Crystal record: V3AlC2 (P63/mmc)

V3AlC2 was derived from Mo3AlC2 (P63/mmc; itself made from Ta3AlC2 by substitution) by replacing Mo by V.

Method
PBEsol: plane-wave DFT (Quantum ESPRESSO), gave the structure
PET-OMat-S: machine-learned potential, relaxed for itself

Computing times, on virtual CPUs of a shared Intel Xeon server
Method | k-points | One run
PBEsol (Quantum ESPRESSO) | 11×11×2 | 76 s on 8 CPUs
r2SCAN+rVV10 (VASP) | 11×11×2 | not given
PET-OMat-S | n/a | under 1 s on 1 CPU
One run is the wall time to compute the 12-atom cell from scratch, at fixed geometry with those k-points, plus any analysis of its bands, orbitals and charges, which differs between methods.

The formation energy's elemental references include diamond-cubic C. The density of states is a broadened average over interpolated bands, and can be 20% or more from the value at the Fermi level itself.

Structure
Hexagonal, P63/mmc (No. 194), with a = 2.886 Å, c = 17.775 Å
C 4f (2/3, 1/3, 0.0688)
Al 2b (0, 0, 1/4)
V 4f (1/3, 2/3, 0.1293), 2a (0, 0, 0)

Properties
Formation energy (eV/atom): PBEsol gives −0.603, PET-OMat-S gives −0.551
Volume per atom (Å³): PBEsol gives 10.68, PET-OMat-S gives 11.08
Bulk modulus (GPa): PET-OMat-S gives 187
Density of states within 0.4 eV of E_F (states/eV per atom): PBEsol gives 0.50

It has no band gap in PBEsol, and the states at the Fermi level are mainly V d.

Stability
At 0 K, PET-OMat-S finds no imaginary vibration in a supercell of 48 atoms.